Trigonal Ca3HfTi2O9 from first principles

This crystal was derived from Sr3HfTi2O9 (P-3m1; itself made from SrTiO3 by substitution) by replacing Sr by Ca.

How was it computed?
The geometry is from r2SCAN (VASP, 520 eV cutoff) under symmetry constraints. Single-point runs followed with mBJ (VASP). Values from PBEsol (VASP) follow a separate relaxation.

Computing times, on virtual CPUs of a shared Intel Xeon server
Method | k-points | One run
r2SCAN (VASP) | 5×5×4 | 6.5 min on 1 CPU
PBEsol (VASP) | 5×5×4 | 3.2 min on 1 CPU
mBJ (VASP) | 5×5×4 | 24 min on 1 CPU
One run is the wall time to compute the 15-atom cell from scratch, at fixed geometry with those k-points, plus any analysis of its bands, orbitals and charges, which differs between methods.

A machine-learned potential finds that this structure, once disturbed, distorts and gains at least 57 meV per atom.

Where are the atoms?
data_Ca3HfTi2O9
_symmetry_space_group_name_H-M 'P-3m1'
_symmetry_Int_Tables_number 164
_cell_length_a 5.537
_cell_length_b 5.537
_cell_length_c 6.885
_cell_angle_alpha 90
_cell_angle_beta 90
_cell_angle_gamma 120
loop_
_atom_site_label
_atom_site_fract_x
_atom_site_fract_y
_atom_site_fract_z
O1 0 0.5 0
O2 0.1685 0.337 0.322
Ti1 0.3333 0.6667 0.1688
Ca1 0 0 0
Ca2 0.6667 0.3333 0.2925
Hf1 0 0 0.5

What is known of its stability?
At 0 K, the machine-learned potential MACE-MPA-0 finds it unstable, with imaginary vibration at the zone centre (down to 179i cm⁻¹).

What does the calculation predict?
Property | Method and value
Band gap (eV) | r2SCAN gives 2.77, mBJ gives 3.43, PBEsol gives 2.29
Formation energy (eV/atom) | r2SCAN gives −3.476, PBEsol gives −3.258
Volume per atom (Å³) | r2SCAN gives 12.19, PBEsol gives 12.11
Harmonic-mean electron mass (m_e) | r2SCAN gives 0.659, mBJ gives 0.862, PBEsol gives 0.606

In r2SCAN the gap is indirect; the valence edge is mainly O p; the conduction edge is mainly Ti d.